Crystal record: NaAu3GeTe4 (P-43m)

NaAu3GeTe4 was derived from NaAu3TiTe4 (P-43m) by replacing Ti by Ge.

Method
Structure relaxed by r2SCAN in the program VASP. Also run on that structure: the hybrid HSE06 (VASP). Relaxed separately: PBEsol (VASP) and the machine-learned potential SevenNet-0.

Computing times, on virtual CPUs of a shared AMD EPYC server
Method | k-points | One run
r2SCAN (VASP) | 5×5×5 | not given
r2SCAN (GPAW) | 5×5×5 | 1.7 min on 2 CPUs
PBEsol (VASP) | 5×5×5 | not given
r2SCAN+SOC (VASP) | 5×5×5 | not given
rMS-RPBEl (VASP) | 5×5×5 | not given
HSE06 (VASP) | 6×6×6 | not given
SevenNet-0 | n/a | under 1 s on 1 CPU
One run is the wall time to compute the 9-atom cell from scratch, at fixed geometry with those k-points, plus any analysis of its bands, orbitals and charges, which differs between methods. HSE06 (VASP) takes its exact exchange from every second k-point along each axis.

A machine-learned potential finds that this structure, once disturbed, distorts and gains at least 112 meV per atom. HSE06 tends to make a metal's bands too wide and its moments too large, so a GGA is often nearer to measurement. The density of states is a broadened average over interpolated bands, and can be 20% or more from the value at the Fermi level itself.

Structure
The crystal is cubic, P-43m (No. 215), with a = 6.564 Å. Its sites are Na 1a (0, 0, 0); Ge 1b (1/2, 1/2, 1/2); Te 4e (0.261, 0.261, 0.261); Au 3c (0, 1/2, 1/2).

Properties
Method | Formation energy (eV/atom) | Volume per atom (Å³) | Bulk modulus (GPa) | Density of states at E_F (states/eV per atom)
r2SCAN | −0.023 | 31.42 | n/a | 0.96
HSE06 | n/a | n/a | n/a | 0.60
PBEsol | 0.031 | 30.42 | n/a | 0.99
SevenNet-0 | −0.198 | 33.75 | 28 | n/a

It has no band gap in r2SCAN, and the states at the Fermi level are mainly Te p and Au d. It has none in HSE06 either. With 7×7×7 k-points in place of 5×5×5, r2SCAN gives a density of states at E_F of 0.86 states/eV per atom.

Stability
At 0 K, SevenNet-0 finds a vibration that is very soft or unstable.